HgInGaSe4 (Aem2)

This crystal was built from HgInGaTe4 (I-4; itself made from HgGa2Te4 by substitution) by rearranging the Ga and Hg atoms into a pattern of space group Aem2, then replacing Te by Se.

Method
Structure relaxed by PBEsol in the program VASP. Also run on that structure: the hybrid PBE0@PBE (GPAW) and r2SCAN (VASP). Relaxed separately: the machine-learned potential PET-OMat-S.

Computing times, on virtual CPUs of a shared server
Method | k-points | One run
PBEsol (VASP) | 4×4×3 | not given
r2SCAN (VASP) | 4×4×3 | not given
PBE0@PBE (GPAW) | 2×2×2 | 1.8 min on 4 CPUs
PET-OMat-S | n/a | under 1 s on 1 CPU
One run is the wall time to compute the 14-atom cell from scratch, at fixed geometry with those k-points, plus any analysis of its bands, orbitals and charges, which differs between methods.

Spin-orbit coupling is left out of the properties listed below, though the crystal holds Hg.

Properties
Property | Method and value
Band gap (eV) | PBEsol gives 0.23, PBE0@PBE gives 1.78, r2SCAN gives 0.69
Formation energy (eV/atom) | PBEsol gives −0.443, PET-OMat-S gives −0.463
Volume per atom (Å³) | PBEsol gives 26.51, PET-OMat-S gives 28.62
Bulk modulus (GPa) | PET-OMat-S gives 27

Stability
At 0 K, PET-OMat-S finds no imaginary vibration at the zone centre.

Structure
Orthorhombic, Aem2 (No. 39), with a = 8.071 Å, b = 7.989 Å, c = 11.512 Å
Ga 4a (0, 0, 0.0090)
Hg 4b (1/2, 0, 0.4937)
In 4c (0.248, 1/4, 0.7506)
Se 4c (0.025, 1/4, 0.3814), 4c (0.466, 1/4, 0.3466), 8d (0.236, 0.031, 0.1344)

In has 4 Se at 2.56 to 2.67 Å; Ga has 4 Se at 2.40 to 2.49 Å; Hg has 4 Se at 2.63 to 2.69 Å.